Relaxed structures: SnS2

In SnS2, one S atom in 24 was replaced by P, Te or Bi. All runs used one cell of 36 atoms, in which the atoms and the lattice relaxed.

SnS2 (C2/m), relaxed in r2SCAN+D3(BJ):
{"group": "C2/m", "cell": {"a": 10.69, "b": 6.445, "c": 6.273, "beta": 125.92}, "sites": [["S", "4i", 0.1364, 0.5, 0.3534], ["S", "4i", 0.1365, 0, 0.9195], ["Sn", "4g", 0, 0.25, 0]]}

SnS2 (C2/m), relaxed in rVV10:
{"group": "C2/m", "cell": {"a": 10.72, "b": 6.543, "c": 6.043, "beta": 124.3}, "sites": [["S", "4i", 0.1356, 0.5, 0.3662], ["S", "4i", 0.1357, 0, 0.9051], ["Sn", "4g", 0, 0.25, 0]]}

P substituting for S in SnS2 (C2/m), 1 in 24, spin-polarized, relaxed in r2SCAN+D3(BJ):
36
Lattice="6.2005 -8.618 0 6.2987 8.6813 0 -3.1002 4.309 9.6816" pbc="T T T"
S 7.979 -5.428 0.03
S 1.356 -1.2 0.043
S 7.567 -1.168 0.009
S 8.056 3.135 0.031
Sn 3.145 -4.357 1.605
Sn 6.228 0.045 1.614
Sn -0.007 0.069 1.61
Sn 3.169 4.387 1.611
S 4.5 -5.557 3.227
S 8.011 -3.05 3.227
S 4.828 -1.096 3.227
S 7.612 1.197 3.227
P 1.246 1.537 3.227
S 4.541 3.218 3.227
S 8.106 5.515 3.227
S 4.992 7.481 3.227
Sn 3.145 -4.357 4.849
Sn 6.228 0.045 4.84
Sn -0.007 0.069 4.844
Sn 3.169 4.387 4.844
S 1.356 -1.2 6.412
S 8.056 3.135 6.423
S 1.779 3.19 6.425
S 1.366 7.45 6.446
S 4.493 -3.195 6.473
S 4.879 1.227 6.46
S 4.525 5.524 6.487
S 4.89 9.791 6.529
Sn 6.232 0.03 8.069
Sn 3.132 4.339 8.067
Sn 9.41 4.292 8.066
Sn 6.31 8.601 8.07
S 7.99 5.482 9.607
S 1.425 9.833 9.649
S 1.393 1.114 9.663
S 1.779 5.536 9.676

P substituting for S in SnS2 (C2/m), 1 in 24, spin-polarized, relaxed in rVV10:
36
Lattice="5.9161 -8.8649 0 6.0304 8.9449 0 -2.9581 4.4325 9.8279" pbc="T T T"
S 1.395 -1.246 0.04
S 7.292 -1.19 0.034
S 7.615 3.237 0.04
S 7.538 -5.568 0.058
Sn 3.013 -4.493 1.626
Sn 0.027 0.071 1.638
Sn 5.918 0.075 1.637
Sn 3.041 4.557 1.634
S 4.402 -5.721 3.276
S 7.558 -3.113 3.276
S 4.454 -1.05 3.276
S 7.347 1.231 3.276
P 1.29 1.579 3.276
S 4.45 3.375 3.276
S 7.683 5.669 3.276
S 4.729 7.716 3.276
Sn 3.013 -4.493 4.926
Sn 0.027 0.071 4.914
Sn 5.918 0.075 4.915
Sn 3.041 4.557 4.918
S 1.395 -1.246 6.512
S 7.615 3.237 6.512
S 1.622 3.297 6.494
S 1.376 7.675 6.518
S 4.38 -3.308 6.579
S 4.557 1.262 6.584
S 4.423 5.682 6.609
S 4.609 10.064 6.626
Sn 5.948 0.018 8.192
Sn 9 4.405 8.19
Sn 2.99 4.451 8.188
Sn 6.042 8.837 8.19
S 1.422 1.124 9.8
S 7.567 5.631 9.753
S 1.599 5.695 9.795
S 1.465 10.115 9.771

Te substituting for S in SnS2 (C2/m), 1 in 24, relaxed in r2SCAN+D3(BJ):
36
Lattice="6.2648 -8.7248 0 6.3771 8.8004 0 -3.1324 4.3624 9.6996" pbc="T T T"
S 4.918 1.204 0.024
S 8.113 -5.448 0.084
S 8.104 3.21 0.06
Sn 0.021 -0.028 1.571
Sn 6.299 0.015 1.618
Sn 9.507 4.403 1.626
Sn 3.242 4.549 1.613
S 4.474 -5.603 3.233
S 8.143 -3.007 3.233
S 4.978 -1.206 3.233
S 7.638 1.22 3.233
Te 1.743 1.29 3.233
S 4.666 3.439 3.233
S 8.187 5.632 3.233
S 5.033 7.649 3.233
Sn 6.299 0.015 4.848
Sn 9.507 4.403 4.84
Sn 0.021 -0.028 4.895
Sn 3.242 4.549 4.854
S 4.918 1.204 6.443
S 8.104 3.21 6.407
S 1.849 3.277 6.382
S 4.48 -3.246 6.476
S 1.282 -1.311 6.528
S 1.36 7.558 6.486
S 5.009 9.936 6.505
S 4.54 5.661 6.553
Sn 9.459 4.355 8.048
Sn 6.272 0.049 8.082
Sn 3.14 4.412 8.084
Sn 6.327 8.718 8.118
S -1.85 3.052 9.638
S 1.408 10.023 9.613
S 1.348 1.117 9.69
S 4.493 3.195 9.68
S 8.141 5.574 9.661

Te substituting for S in SnS2 (C2/m), 1 in 24, relaxed in rVV10:
36
Lattice="6.0042 -8.9849 0 6.0839 9.0426 0 -3.0021 4.4924 9.8401" pbc="T T T"
S 4.605 1.175 0.026
S 7.697 -5.636 0.122
S 7.639 3.309 0.071
Sn 0.01 0.004 1.594
Sn 6.036 -0.022 1.64
Sn 3.126 4.682 1.635
Sn 9.075 4.536 1.65
S 4.365 -5.737 3.28
S 7.725 -3.126 3.28
S 4.704 -1.285 3.28
S 7.387 1.225 3.28
Te 1.752 1.384 3.28
S 4.581 3.547 3.28
S 7.738 5.806 3.28
S 4.704 7.889 3.28
Sn 6.036 -0.022 4.92
Sn 9.075 4.536 4.91
Sn 3.126 4.682 4.925
Sn 0.01 0.004 4.966
S 1.693 3.349 6.438
S 4.605 1.175 6.534
S 7.639 3.309 6.489
S 4.368 -3.341 6.576
S 1.302 -1.31 6.619
S 1.385 7.759 6.583
S 4.666 10.216 6.608
S 4.431 5.791 6.681
Sn 5.987 -0.002 8.2
Sn 2.985 4.49 8.2
Sn 9.017 4.476 8.164
Sn 6.015 8.968 8.236
S 1.428 10.284 9.719
S 1.366 1.151 9.824
S -1.7 3.182 9.782
S 4.387 3.266 9.817
S 7.668 5.724 9.792

Bi substituting for S in SnS2 (C2/m), 1 in 24, spin-polarized, relaxed in r2SCAN+D3(BJ):
36
Lattice="6.0128 -8.8569 0 6.3219 9.0516 0 -3.0064 4.4284 9.6997" pbc="T T T"
S 4.71 1.334 0.004
S 7.941 3.304 0.11
S 7.815 -5.364 0.165
Sn 0.099 -0.04 1.574
Sn 6.075 0.148 1.613
Sn 9.401 4.491 1.621
Sn 3.226 4.844 1.606
S 4.41 -5.795 3.233
S 7.853 -2.879 3.233
S 4.665 -0.989 3.233
S 7.451 1.306 3.233
Bi 1.901 1.481 3.233
S 4.639 3.724 3.233
S 8.138 5.772 3.233
S 5.058 7.84 3.233
Sn 9.401 4.491 4.846
Sn 0.099 -0.04 4.893
Sn 6.075 0.148 4.854
Sn 3.226 4.844 4.86
S 1.803 3.492 6.301
S 7.941 3.304 6.356
S 4.395 -3.43 6.508
S 1.27 -1.451 6.528
S 7.35 -1.117 6.468
S 4.71 1.334 6.462
S 4.964 10.08 6.541
S 4.501 5.851 6.628
Sn 9.282 4.404 8.048
Sn 6.053 0.137 8.088
Sn 3.047 4.566 8.078
Sn 6.276 8.833 8.118
S 1.495 10.279 9.538
S -1.736 2.978 9.638
S 7.97 5.652 9.625
S 1.389 0.998 9.658
S 4.344 3.312 9.698

Bi substituting for S in SnS2 (C2/m), 1 in 24, spin-polarized, relaxed in rVV10:
36
Lattice="5.7309 -9.1436 0 5.9795 9.3134 0 -2.8655 4.5718 9.8411" pbc="T T T"
S 7.054 -1.178 0.022
S 7.434 3.392 0.149
S 7.355 -5.61 0.252
Sn 2.979 -4.697 1.644
Sn 0.118 -0.014 1.597
Sn 5.775 0.166 1.627
Sn 3.056 5.023 1.629
S 4.362 -5.953 3.28
S 7.349 -2.973 3.28
S 4.308 -0.975 3.28
S 7.158 1.361 3.28
Bi 1.934 1.591 3.28
S 4.505 3.886 3.28
S 7.687 5.941 3.28
S 4.714 8.082 3.28
Sn 2.979 -4.697 4.916
Sn 5.775 0.166 4.934
Sn 3.056 5.023 4.931
Sn 0.118 -0.014 4.964
S 1.624 3.533 6.309
S 7.434 3.392 6.411
S 1.323 7.966 6.539
S 4.261 -3.533 6.639
S 1.283 -1.485 6.629
S 4.353 1.305 6.588
S 4.575 10.361 6.637
S 4.345 5.979 6.774
Sn 5.71 0.035 8.225
Sn 8.769 4.507 8.168
Sn 2.844 4.607 8.177
Sn 5.903 9.079 8.234
S 1.48 10.551 9.628
S 1.396 1.038 9.762
S -1.582 3.087 9.773
S 7.44 5.789 9.765
S 1.487 5.877 9.814
